Relaxed structures: Mg7Au

In Mg7Au, one Mg atom in 56 (next to 12 Mg) was replaced by Ca or Cd. All runs used one cell of 64 atoms, in which the atoms and the lattice relaxed.

Mg7Au (Fm-3m), relaxed in rMS-RPBEl (VASP):
{"group": "Fm-3m", "cell": {"a": 8.826}, "sites": [["Au", "4b", 0, 0, 0.5], ["Mg", "4a", 0, 0, 0], ["Mg", "24d", 0, 0.25, 0.25]]}

Mg7Au (Fm-3m), relaxed in HSE06 (our DFT code):
{"group": "Fm-3m", "cell": {"a": 8.769}, "sites": [["Au", "4b", 0, 0, 0.5], ["Mg", "4a", 0, 0, 0], ["Mg", "24d", 0, 0.25, 0.25]]}

Ca substituting for Mg (next to 12 Mg) in Mg7Au (Fm-3m), 1 in 56, relaxed in r2SCAN (our DFT code):
{"group": "Fm-3m", "cell": {"a": 17.511}, "sites": [["Au", "8c", 0.25, 0.25, 0.25], ["Au", "24e", 0, 0, 0.2438], ["Ca", "4a", 0, 0, 0], ["Mg", "4b", 0, 0, 0.5], ["Mg", "24d", 0, 0.25, 0.25], ["Mg", "48h", 0, 0.1282, 0.1282], ["Mg", "48i", 0, 0.1249, 0.3751], ["Mg", "96k", 0.1258, 0.1258, 0.2502]]}

Ca substituting for Mg (next to 12 Mg) in Mg7Au (Fm-3m), 1 in 56, relaxed in PBEsol (our DFT code):
{"group": "Fm-3m", "cell": {"a": 17.481}, "sites": [["Au", "8c", 0.25, 0.25, 0.25], ["Au", "24e", 0, 0, 0.2457], ["Ca", "4a", 0, 0, 0], ["Mg", "4b", 0, 0, 0.5], ["Mg", "24d", 0, 0.25, 0.25], ["Mg", "48h", 0, 0.1278, 0.1278], ["Mg", "48i", 0, 0.1249, 0.3751], ["Mg", "96k", 0.1257, 0.1257, 0.2503]]}

Ca substituting for Mg (next to 12 Mg) in Mg7Au (Fm-3m), 1 in 56, relaxed in rMS-RPBEl (VASP):
{"group": "Fm-3m", "cell": {"a": 17.731}, "sites": [["Au", "8c", 0.25, 0.25, 0.25], ["Au", "24e", 0, 0, 0.2459], ["Ca", "4a", 0, 0, 0], ["Mg", "4b", 0, 0, 0.5], ["Mg", "24d", 0, 0.25, 0.25], ["Mg", "48h", 0, 0.1282, 0.1282], ["Mg", "48i", 0, 0.1248, 0.3752], ["Mg", "96k", 0.1257, 0.1257, 0.2503]]}

Ca substituting for Mg (next to 12 Mg) in Mg7Au (Fm-3m), 1 in 56, relaxed in HSE06 (our DFT code):
{"group": "Fm-3m", "cell": {"a": 17.619}, "sites": [["Au", "8c", 0.25, 0.25, 0.25], ["Au", "24e", 0, 0, 0.2434], ["Ca", "4a", 0, 0, 0], ["Mg", "4b", 0, 0, 0.5], ["Mg", "24d", 0, 0.25, 0.25], ["Mg", "48h", 0, 0.1283, 0.1283], ["Mg", "48i", 0, 0.1248, 0.3752], ["Mg", "96k", 0.1258, 0.1258, 0.2502]]}

Cd substituting for Mg (next to 12 Mg) in Mg7Au (Fm-3m), 1 in 56, relaxed in r2SCAN (our DFT code):
{"group": "Fm-3m", "cell": {"a": 17.407}, "sites": [["Au", "8c", 0.25, 0.25, 0.25], ["Au", "24e", 0, 0, 0.2493], ["Cd", "4a", 0, 0, 0], ["Mg", "4b", 0, 0, 0.5], ["Mg", "24d", 0, 0.25, 0.25], ["Mg", "48h", 0, 0.124, 0.124], ["Mg", "48i", 0, 0.125, 0.375], ["Mg", "96k", 0.1248, 0.1248, 0.2498]]}

Cd substituting for Mg (next to 12 Mg) in Mg7Au (Fm-3m), 1 in 56, relaxed in PBEsol (our DFT code):
{"group": "Fm-3m", "cell": {"a": 17.385}, "sites": [["Au", "8c", 0.25, 0.25, 0.25], ["Au", "24e", 0, 0, 0.2489], ["Cd", "4a", 0, 0, 0], ["Mg", "4b", 0, 0, 0.5], ["Mg", "24d", 0, 0.25, 0.25], ["Mg", "48h", 0, 0.1239, 0.1239], ["Mg", "48i", 0, 0.125, 0.375], ["Mg", "96k", 0.1248, 0.1248, 0.2498]]}

Cd substituting for Mg (next to 12 Mg) in Mg7Au (Fm-3m), 1 in 56, relaxed in rMS-RPBEl (VASP):
{"group": "Fm-3m", "cell": {"a": 17.618}, "sites": [["Au", "8c", 0.25, 0.25, 0.25], ["Au", "24e", 0, 0, 0.2497], ["Cd", "4a", 0, 0, 0], ["Mg", "4b", 0, 0, 0.5], ["Mg", "24d", 0, 0.25, 0.25], ["Mg", "48h", 0, 0.1241, 0.1241], ["Mg", "48i", 0, 0.125, 0.375], ["Mg", "96k", 0.1248, 0.1248, 0.2498]]}

Cd substituting for Mg (next to 12 Mg) in Mg7Au (Fm-3m), 1 in 56, relaxed in HSE06 (our DFT code):
{"group": "Fm-3m", "cell": {"a": 17.51}, "sites": [["Au", "8c", 0.25, 0.25, 0.25], ["Au", "24e", 0, 0, 0.2495], ["Cd", "4a", 0, 0, 0], ["Mg", "4b", 0, 0, 0.5], ["Mg", "24d", 0, 0.25, 0.25], ["Mg", "48h", 0, 0.1241, 0.1241], ["Mg", "48i", 0, 0.125, 0.375], ["Mg", "96k", 0.1248, 0.1248, 0.2498]]}
